Relaxed structures: RhAsS

In RhAsS, a fraction x of the Rh atoms was replaced by Co. Every composition used one cell of 12 atoms with 4 of these sites, and the atoms and the lattice relaxed.

RhAsS (P213), relaxed in HSE06 (VASP):
{"group": "P2_13", "cell": {"a": 5.765}, "sites": [["As", "4a", 0.1346, 0.8654, 0.3654], ["Rh", "4a", 0.2464, 0.7464, 0.7536], ["S", "4a", 0.1375, 0.3625, 0.6375]]}

RhAsS (P213), relaxed in PBEsol (VASP):
{"group": "P2_13", "cell": {"a": 5.759}, "sites": [["As", "4a", 0.1327, 0.8673, 0.3673], ["Rh", "4a", 0.245, 0.745, 0.755], ["S", "4a", 0.1358, 0.3642, 0.6358]]}

RhAsS (P213), relaxed in LDA (GPAW):
{"group": "P2_13", "cell": {"a": 5.731}, "sites": [["As", "4a", 0.1326, 0.8674, 0.3674], ["Rh", "4a", 0.2453, 0.7453, 0.7547], ["S", "4a", 0.1358, 0.3642, 0.6358]]}

CoRh3As4S4 (R3), relaxed in PBEsol (VASP):
{"group": "R3", "cell": {"a": 8.058, "c": 9.874}, "sites": [["As", "3a", 0, 0, 0.6331], ["As", "9b", 0.0093, 0.7603, 0.1258], ["Co", "3a", 0, 0, 0.257], ["Rh", "9b", 0.1627, 0.337, 0.5815], ["S", "3a", 0, 0, 0.8643], ["S", "9b", 0.098, 0.4176, 0.0413]]}

CoRh3As4S4 (R3), relaxed in r2SCAN (VASP):
{"group": "R3", "cell": {"a": 8.129, "c": 9.967}, "sites": [["As", "3a", 0, 0, 0.635], ["As", "9b", 0.0119, 0.7608, 0.1247], ["Co", "3a", 0, 0, 0.2545], ["Rh", "9b", 0.1644, 0.3353, 0.5823], ["S", "3a", 0, 0, 0.863], ["S", "9b", 0.0984, 0.416, 0.0422]]}

CoRhAs2S2 (P21), relaxed in PBEsol (VASP):
{"group": "P2_1", "cell": {"a": 5.635, "b": 5.635, "c": 5.635, "beta": 90.14}, "sites": [["As", "2a", 0.1134, 0.8749, 0.8747], ["As", "2a", 0.3729, 0.6358, 0.3646], ["Co", "2a", 0.0073, 0.2576, 0.7421], ["Rh", "2a", 0.4934, 0.2437, 0.2439], ["S", "2a", 0.1077, 0.1273, 0.3732], ["S", "2a", 0.3729, 0.3608, 0.8604]]}

CoRhAs2S2 (P21), relaxed in r2SCAN (VASP):
{"group": "P2_1", "cell": {"a": 5.688, "b": 5.691, "c": 5.69, "beta": 90.19}, "sites": [["As", "2a", 0.1239, 0.6372, 0.6369], ["As", "2a", 0.3878, 0.872, 0.1282], ["Co", "2a", 0.4949, 0.2551, 0.2553], ["Rh", "2a", 0.0041, 0.2462, 0.7537], ["S", "2a", 0.1246, 0.3597, 0.1408], ["S", "2a", 0.3934, 0.1297, 0.6292]]}

CoRhAs2S2 (P21), relaxed in LDA (GPAW):
{"group": "P2_1", "cell": {"a": 5.601, "b": 5.601, "c": 5.602, "beta": 90.14}, "sites": [["As", "2a", 0.125, 0.1248, 0.3866], ["As", "2a", 0.3646, 0.8642, 0.8725], ["Co", "2a", 0.2581, 0.7424, 0.4928], ["Rh", "2a", 0.2441, 0.2561, 0.9935], ["S", "2a", 0.1399, 0.6394, 0.1278], ["S", "2a", 0.3737, 0.3732, 0.6073]]}

Co3RhAs4S4 (R3), relaxed in PBEsol (VASP):
{"group": "R3", "cell": {"a": 7.884, "c": 9.623}, "sites": [["As", "3a", 0, 0, 0.1269], ["As", "9b", 0.0045, 0.7461, 0.6207], ["Co", "9b", 0.1616, 0.3393, 0.0806], ["Rh", "3a", 0, 0, 0.7571], ["S", "3a", 0, 0, 0.3698], ["S", "9b", 0.0788, 0.4045, 0.5474]]}

Co3RhAs4S4 (R3), relaxed in r2SCAN (VASP):
{"group": "R3", "cell": {"a": 7.967, "c": 9.715}, "sites": [["As", "3a", 0, 0, 0.1294], ["As", "9b", 0.0077, 0.7484, 0.6204], ["Co", "9b", 0.163, 0.3375, 0.0814], ["Rh", "3a", 0, 0, 0.7546], ["S", "3a", 0, 0, 0.3675], ["S", "9b", 0.0808, 0.4038, 0.5478]]}

CoAsS (P213), relaxed in HSE06 (VASP):
{"group": "P2_13", "cell": {"a": 5.535}, "sites": [["As", "4a", 0.13, 0.87, 0.37], ["Co", "4a", 0.2429, 0.7429, 0.7571], ["S", "4a", 0.1336, 0.3664, 0.6336]]}

CoAsS (P213), relaxed in LDA (GPAW):
{"group": "P2_13", "cell": {"a": 5.461}, "sites": [["As", "4a", 0.1271, 0.8729, 0.3729], ["Co", "4a", 0.2409, 0.7409, 0.7591], ["S", "4a", 0.1299, 0.3701, 0.6299]]}
